Tetragonal YZr2Rh2Pt from first principles

This crystal was built from YHf2Rh3 (P4/mmm) by replacing Hf by Zr, then replacing 33.3% of the Rh by Pt in an ordered pattern.

How was it computed?
The geometry is from PBEsol (420 eV cutoff) under symmetry constraints. Values from the hybrid HSE06 and the machine-learned potential PET-MAD-S 1.6 follow a separate relaxation.

Computing times, on virtual CPUs of a shared AMD EPYC server
Method | k-points | One run
PBEsol | 7×7×7 | 56 s on 1 CPU
r2SCAN | 7×7×7 | 59 s on 1 CPU
HSE06 | 7×7×7 | 60 s on 16 CPUs
PET-MAD-S 1.6 | n/a | under 1 s on 1 CPU
One run is the wall time to compute the 12-atom cell from scratch, at fixed geometry with those k-points, plus any analysis of its bands, orbitals and charges, which differs between methods.

PBEsol: This metal's shear constants change too much with the k-mesh or smearing to give. HSE06 tends to make a metal's bands too wide and its moments too large, so a GGA is often nearer to measurement. The density of states is a broadened average over interpolated bands, and can be 20% or more from the value at the Fermi level itself.

Where are the atoms?
The crystal is tetragonal (I4/mmm). Its primitive cell in fractional coordinates:
a, b, c = 4.644, 4.644, 10.801 Å; α, β, γ = 102.41°, 102.41°, 90°
Y 0 0 0
Y 0.5 0.5 0
Rh 0.25 0.75 0.5
Rh 0.75 0.25 0.5
Rh 0.6035 0.1035 0.207
Rh 0.8965 0.3965 0.793
Pt 0.0915 0.5915 0.183
Pt 0.4085 0.9085 0.817
Zr 0.1701 0.1701 0.3401
Zr 0.6701 0.6701 0.3401
Zr 0.3299 0.3299 0.6599
Zr 0.8299 0.8299 0.6599

What does the calculation predict?
Property | Method and value
Formation energy (eV/atom) | PBEsol gives −0.860, HSE06 gives −1.050, PET-MAD-S 1.6 gives −0.968
Volume per atom (Å³) | PBEsol gives 18.49, HSE06 gives 18.97, PET-MAD-S 1.6 gives 19.04
Bulk modulus (GPa) | PBEsol gives 140, PET-MAD-S 1.6 gives 124
Density of states within 0.4 eV of E_F (states/eV per atom) | PBEsol gives 0.79, HSE06 gives 0.53

It has no band gap in PBEsol. It has none in HSE06 either.

What is known of its stability?
At 0 K, PBEsol finds no imaginary vibration at the zone centre, though PET-MAD-S 1.6 finds a vibration that is very soft or unstable.